Relaxed structures: Zr6AuAg

Films of Zr6AuAg with (100) faces were cut to different thicknesses. Each has the bulk's composition, and bare surfaces. Indices refer to the conventional cell of the ordered crystal (I4/mmm). On the tetragonal axes of the simpler crystal in which Ag and Au aren't told apart, (100) is of the type {110}. The in-plane lattice was held at the bulk's, and all atoms relaxed.

The (100) surface of Zr6AuAg (I4/mmm), 4.5 Å film, relaxed in r2SCAN:
16
Lattice="16.7137 0 0 0 4.5441 0 0 0 15.2481" pbc="T T F"
Ag 8.357 2.272 6.197
Zr 6.215 0 6.293
Zr 10.498 0 6.293
Zr 4.073 2.272 6.656
Zr 12.641 2.272 6.656
Zr 1.889 0 6.837
Zr 14.825 0 6.837
Au 0 2.272 7.235
Au 8.357 0 8.013
Zr 6.468 2.272 8.411
Zr 10.245 2.272 8.411
Zr 4.284 0 8.592
Zr 12.43 0 8.592
Zr 2.142 2.272 8.955
Zr 14.572 2.272 8.955
Ag 0 0 9.051

The (100) surface of Zr6AuAg (I4/mmm), 4.5 Å film, relaxed in PBEsol:
16
Lattice="16.4666 0 0 0 4.4953 0 0 0 15.2481" pbc="T T F"
Zr 6.128 0 6.333
Zr 10.339 0 6.333
Ag 8.233 2.248 6.276
Zr 4.027 2.248 6.658
Zr 12.439 2.248 6.658
Zr 1.879 0 6.793
Zr 14.588 0 6.793
Au 0 2.248 7.168
Au 8.233 0 8.08
Zr 6.354 2.248 8.455
Zr 10.112 2.248 8.455
Zr 4.206 0 8.59
Zr 12.261 0 8.59
Zr 2.106 2.248 8.915
Zr 14.361 2.248 8.915
Ag 0 0 8.973

The (100) surface of Zr6AuAg (I4/mmm), 6.7 Å film, relaxed in r2SCAN:
24
Lattice="16.7137 0 0 0 4.5441 0 0 0 17.4957" pbc="T T F"
Zr 1.917 0 6.469
Zr 6.376 0 6.538
Zr 10.338 0 6.538
Zr 14.796 0 6.469
Au 0 2.272 6.639
Ag 8.357 2.272 6.557
Zr 4.174 2.272 6.688
Zr 12.54 2.272 6.688
Ag 0 0 8.748
Zr 4.093 0 8.748
Au 8.357 0 8.748
Zr 12.62 0 8.748
Zr 1.907 2.272 8.748
Zr 6.405 2.272 8.748
Zr 10.309 2.272 8.748
Zr 14.807 2.272 8.748
Zr 4.174 2.272 10.808
Zr 12.54 2.272 10.808
Au 0 2.272 10.857
Ag 8.357 2.272 10.938
Zr 1.917 0 11.027
Zr 6.376 0 10.957
Zr 10.338 0 10.957
Zr 14.796 0 11.027

The (100) surface of Zr6AuAg (I4/mmm), 6.7 Å film, relaxed in PBEsol:
24
Lattice="16.4666 0 0 0 4.4953 0 0 0 17.4957" pbc="T T F"
Zr 1.906 0 6.485
Zr 14.561 0 6.485
Zr 6.258 0 6.559
Zr 10.209 0 6.559
Au 0 2.248 6.65
Ag 8.233 2.248 6.587
Zr 4.107 2.248 6.701
Zr 12.36 2.248 6.701
Ag 0 0 8.748
Zr 4.039 0 8.748
Au 8.233 0 8.748
Zr 12.428 0 8.748
Zr 1.885 2.248 8.748
Zr 6.307 2.248 8.748
Zr 10.159 2.248 8.748
Zr 14.582 2.248 8.748
Au 0 2.248 10.846
Zr 4.107 2.248 10.794
Zr 12.36 2.248 10.794
Zr 6.258 0 10.937
Zr 10.209 0 10.937
Ag 8.233 2.248 10.909
Zr 1.906 0 11.011
Zr 14.561 0 11.011

The (100) surface of Zr6AuAg (I4/mmm), 9.0 Å film, relaxed in r2SCAN:
32
Lattice="16.7137 0 0 0 4.5441 0 0 0 19.7434" pbc="T T F"
Zr 6.397 0 6.485
Zr 10.316 0 6.485
Ag 8.357 2.272 6.487
Zr 1.781 0 6.565
Zr 14.933 0 6.565
Zr 4.087 2.272 6.601
Zr 12.626 2.272 6.601
Au 0 2.272 6.72
Au 8.357 0 8.576
Zr 6.295 2.272 8.625
Zr 10.419 2.272 8.625
Zr 4.098 0 8.672
Zr 12.616 0 8.672
Zr 1.971 2.272 8.812
Zr 14.743 2.272 8.812
Ag 0 0 8.948
Ag 8.357 2.272 10.796
Zr 6.386 0 10.931
Zr 10.328 0 10.931
Zr 2.062 0 11.118
Zr 14.652 0 11.118
Zr 4.259 2.272 11.071
Zr 12.455 2.272 11.071
Au 0 2.272 11.167
Au 8.357 0 13.023
Zr 4.269 0 13.142
Zr 12.444 0 13.142
Zr 6.576 2.272 13.178
Zr 10.138 2.272 13.178
Ag 0 0 13.256
Zr 1.96 2.272 13.259
Zr 14.754 2.272 13.259

The (100) surface of Zr6AuAg (I4/mmm), 9.0 Å film, relaxed in PBEsol:
32
Lattice="16.4666 0 0 0 4.4953 0 0 0 19.7434" pbc="T T F"
Zr 6.293 0 6.516
Zr 10.173 0 6.516
Ag 8.233 2.248 6.546
Zr 1.78 0 6.579
Zr 14.686 0 6.579
Zr 4.033 2.248 6.626
Zr 12.434 2.248 6.626
Au 0 2.248 6.739
Au 8.233 0 8.641
Zr 6.201 2.248 8.64
Zr 10.266 2.248 8.64
Zr 4.045 0 8.68
Zr 12.422 0 8.68
Zr 1.948 2.248 8.809
Zr 14.518 2.248 8.809
Ag 0 0 8.946
Ag 8.233 2.248 10.798
Zr 6.285 0 10.934
Zr 10.182 0 10.934
Zr 2.032 0 11.103
Zr 14.434 0 11.103
Au 0 2.248 11.102
Zr 4.188 2.248 11.064
Zr 12.278 2.248 11.064
Au 8.233 0 13.005
Zr 4.2 0 13.117
Zr 12.266 0 13.117
Ag 0 0 13.197
Zr 1.94 2.248 13.228
Zr 6.453 2.248 13.164
Zr 10.014 2.248 13.164
Zr 14.527 2.248 13.228

The (100) surface of Zr6AuAg (I4/mmm), 11.2 Å film, relaxed in r2SCAN:
40
Lattice="16.7137 0 0 0 4.5441 0 0 0 21.991" pbc="T T F"
Zr 1.884 0 6.501
Zr 6.417 0 6.491
Zr 10.297 0 6.491
Zr 14.83 0 6.501
Ag 8.357 2.272 6.461
Zr 4.179 2.272 6.63
Zr 12.535 2.272 6.63
Au 0 2.272 6.653
Au 8.357 0 8.607
Zr 4.157 0 8.706
Zr 12.557 0 8.706
Zr 1.981 2.272 8.732
Zr 6.388 2.272 8.686
Zr 10.326 2.272 8.686
Zr 14.733 2.272 8.732
Ag 0 0 8.763
Zr 1.997 0 10.996
Zr 6.409 0 10.996
Zr 10.305 0 10.996
Zr 14.717 0 10.996
Au 0 2.272 10.996
Zr 4.224 2.272 10.996
Ag 8.357 2.272 10.996
Zr 12.489 2.272 10.996
Ag 0 0 13.228
Zr 4.157 0 13.285
Zr 12.557 0 13.285
Zr 1.981 2.272 13.259
Zr 6.388 2.272 13.305
Zr 10.326 2.272 13.305
Zr 14.733 2.272 13.259
Au 8.357 0 13.384
Au 0 2.272 15.338
Zr 4.179 2.272 15.361
Zr 12.535 2.272 15.361
Zr 1.884 0 15.49
Zr 6.417 0 15.5
Zr 10.297 0 15.5
Zr 14.83 0 15.49
Ag 8.357 2.272 15.531

The (100) surface of Zr6AuAg (I4/mmm), 11.2 Å film, relaxed in PBEsol:
40
Lattice="16.4666 0 0 0 4.4953 0 0 0 21.991" pbc="T T F"
Zr 1.878 0 6.534
Zr 6.298 0 6.531
Zr 10.168 0 6.531
Zr 14.589 0 6.534
Ag 8.233 2.248 6.542
Au 0 2.248 6.688
Zr 4.113 2.248 6.663
Zr 12.353 2.248 6.663
Zr 4.096 0 8.724
Au 8.233 0 8.683
Zr 12.371 0 8.724
Zr 6.284 2.248 8.713
Zr 10.183 2.248 8.713
Ag 0 0 8.794
Zr 1.955 2.248 8.752
Zr 14.512 2.248 8.752
Zr 1.978 0 10.996
Zr 6.297 0 10.996
Zr 10.169 0 10.996
Zr 14.488 0 10.996
Au 0 2.248 10.996
Zr 4.158 2.248 10.996
Ag 8.233 2.248 10.996
Zr 12.309 2.248 10.996
Ag 0 0 13.197
Zr 1.955 2.248 13.239
Zr 14.512 2.248 13.239
Zr 4.096 0 13.267
Au 8.233 0 13.308
Zr 12.371 0 13.267
Zr 6.284 2.248 13.278
Zr 10.183 2.248 13.278
Au 0 2.248 15.303
Zr 4.113 2.248 15.328
Zr 12.353 2.248 15.328
Ag 8.233 2.248 15.449
Zr 1.878 0 15.457
Zr 6.298 0 15.46
Zr 10.168 0 15.46
Zr 14.589 0 15.457
